Computed properties of Co6Cu (R-3m)

The starting structure is that of Co (Fm-3m), with 1/7 of the Co replaced by Cu in one ordered arrangement.

Structure relaxed by PBEsol in a DFT program. Relaxed separately: the machine-learned potential SevenNet-l3i5.

Computing times, on virtual CPUs of a shared Intel Xeon (Granite Rapids) server
Method | k-points | One run
PBEsol | 16×16×16 | 1.7 min on 16 CPUs
SevenNet-l3i5 | n/a | under 1 s on 1 CPU
One run is the wall time to compute the 7-atom cell from scratch, at fixed geometry with those k-points, plus any analysis of its bands, orbitals and charges, which differs between methods.

The density of states is a broadened average over interpolated bands, and can be 20% or more from the value at the Fermi level itself. Bulk Co6Cu was computed with parallel spins. At its relaxed geometry under PBEsol, the lower of two antiparallel starts ends within 15 meV per magnetic atom, so the true order is left open.

Property | PBEsol | SevenNet-l3i5
Formation energy (eV/atom) | 0.046 | 0.014
Spin moment per atom (μB) | 1.36 | n/a
Volume per atom (Å³) | 10.53 | 11.06
Bulk modulus (GPa) | n/a | 156
Density of states at E_F (states/eV per atom) | 0.97 | n/a

It has no band gap in PBEsol, and the states at the Fermi level are mainly Co d.

At 0 K, SevenNet-l3i5 finds no imaginary vibration at the zone centre. In PBEsol it is unstable against its elements.

The crystal is trigonal (R-3m). Its primitive cell in JSON:
{"lattice_angstrom": [[1.2277, 2.1264, 0.0], [-1.2277, 2.1264, 0.0], [0.0, -1.4176, 14.1235]], "species": ["Co", "Co", "Co", "Co", "Co", "Co", "Cu"], "fractional": [[0.5711, 0.5711, 0.7133], [0.8567, 0.8567, 0.5701], [0.1433, 0.1433, 0.4299], [0.4289, 0.4289, 0.2867], [0.7161, 0.7161, 0.1483], [0.2839, 0.2839, 0.8517], [0.0, 0.0, 0.0]]}